Relaxed structures: La4Ni3O10

In La4Ni3O10, every Ni atom was replaced by Co or Pd. Each began in the structure of La4Ni3O10, and the atoms and the lattice relaxed within its symmetry.

La4Co3O10 (I4/mmm), spin-polarized, unstable to distortion according to a learned potential, relaxed in PBEsol (VASP):
{"group": "I4/mmm", "cell": {"a": 3.79, "c": 27.417}, "sites": [["Co", "2a", 0, 0, 0], ["Co", "4e", 0, 0, 0.1406], ["La", "4e", 0, 0, 0.3021], ["La", "4e", 0, 0, 0.4327], ["O", "4c", 0, 0.5, 0], ["O", "4e", 0, 0, 0.0709], ["O", "4e", 0, 0, 0.215], ["O", "8g", 0, 0.5, 0.1392]]}

La4Pd3O10 (I4/mmm), held on the lattice of La4Ni3O10, relaxed in PBEsol (VASP):
{"group": "I4/mmm", "cell": {"a": 3.794, "c": 27.508}, "sites": [["La", "4e", 0, 0, 0.3023], ["La", "4e", 0, 0, 0.4324], ["O", "4c", 0, 0.5, 0], ["O", "4e", 0, 0, 0.0727], ["O", "4e", 0, 0, 0.2226], ["O", "8g", 0, 0.5, 0.1368], ["Pd", "2a", 0, 0, 0], ["Pd", "4e", 0, 0, 0.1455]]}
